Relaxed structures: Co5Ag6Cu

Biaxial strain was applied to Co5Ag6Cu in the (10-10) plane. Positive strain is tensile. Indices refer to the conventional cell of the ordered crystal (P3m1). The atoms and the rest of the lattice relaxed, so that the only stress is the imposed one.

Co5Ag6Cu (P3m1), -1.2% biaxial strain in the (10-10) plane, spin-polarized, relaxed in PBE (VASP):
{"group": "Cm", "cell": {"a": 4.801, "b": 2.711, "c": 26.566, "beta": 90.04}, "sites": [["Ag", "2a", 0.0001, 0, 0.1597], ["Ag", "2a", 0.1718, 0.5, 0.7534], ["Ag", "2a", 0.3269, 0, 0.5853], ["Ag", "2a", 0.328, 0, 0.2537], ["Ag", "2a", 0.3286, 0, 0.9219], ["Ag", "2a", 0.4998, 0.5, 0.4912], ["Co", "2a", 0.0002, 0, 0.8376], ["Co", "2a", 0.0008, 0, 0.3392], ["Co", "2a", 0.0015, 0, 0.0077], ["Co", "2a", 0.1714, 0.5, 0.4062], ["Co", "2a", 0.1717, 0.5, 0.0748], ["Cu", "2a", 0.4992, 0.5, 0.6693]]}

Co5Ag6Cu (P3m1), -2.4% biaxial strain in the (10-10) plane, spin-polarized, relaxed in PBE (VASP):
{"group": "Cm", "cell": {"a": 4.855, "b": 2.678, "c": 26.244, "beta": 90.07}, "sites": [["Ag", "2a", 0.0002, 0, 0.1598], ["Ag", "2a", 0.1776, 0.5, 0.7533], ["Ag", "2a", 0.3206, 0, 0.5853], ["Ag", "2a", 0.3221, 0, 0.2536], ["Ag", "2a", 0.324, 0, 0.9217], ["Ag", "2a", 0.499, 0.5, 0.4914], ["Co", "2a", 0.0009, 0, 0.8375], ["Co", "2a", 0.0011, 0, 0.3392], ["Co", "2a", 0.0029, 0, 0.0075], ["Co", "2a", 0.1758, 0.5, 0.4065], ["Co", "2a", 0.1768, 0.5, 0.0749], ["Cu", "2a", 0.499, 0.5, 0.6693]]}

Co5Ag6Cu (P3m1), -3.6% biaxial strain in the (10-10) plane, spin-polarized, relaxed in PBE (VASP):
{"group": "Cm", "cell": {"a": 4.917, "b": 2.646, "c": 25.921, "beta": 90.08}, "sites": [["Ag", "2a", 0.0002, 0, 0.1599], ["Ag", "2a", 0.1828, 0.5, 0.7532], ["Ag", "2a", 0.3151, 0, 0.5854], ["Ag", "2a", 0.3167, 0, 0.2536], ["Ag", "2a", 0.319, 0, 0.9216], ["Ag", "2a", 0.4989, 0.5, 0.4916], ["Co", "2a", 0.0009, 0, 0.8374], ["Co", "2a", 0.0013, 0, 0.3391], ["Co", "2a", 0.0034, 0, 0.0074], ["Co", "2a", 0.1808, 0.5, 0.4066], ["Co", "2a", 0.1818, 0.5, 0.075], ["Cu", "2a", 0.499, 0.5, 0.6693]]}

Co5Ag6Cu (P3m1), -3.6% biaxial strain in the (10-10) plane, other dimensions held, spin-polarized, relaxed in PBE (VASP):
{"group": "Cm", "cell": {"a": 4.753, "b": 2.646, "c": 25.921, "beta": 90.0}, "sites": [["Ag", "2a", 0.1762, 0.5, 0.7531], ["Ag", "2a", 0.3227, 0, 0.5854], ["Ag", "2a", 0.3239, 0, 0.2534], ["Ag", "2a", 0.3253, 0, 0.9215], ["Ag", "2a", 0.4992, 0.5, 0.4919], ["Ag", "2a", 0.4997, 0.5, 0.1601], ["Co", "2a", 0.0007, 0, 0.8373], ["Co", "2a", 0.0014, 0, 0.3388], ["Co", "2a", 0.0024, 0, 0.007], ["Co", "2a", 0.1743, 0.5, 0.4071], ["Co", "2a", 0.1746, 0.5, 0.0753], ["Cu", "2a", 0.4994, 0.5, 0.6693]]}
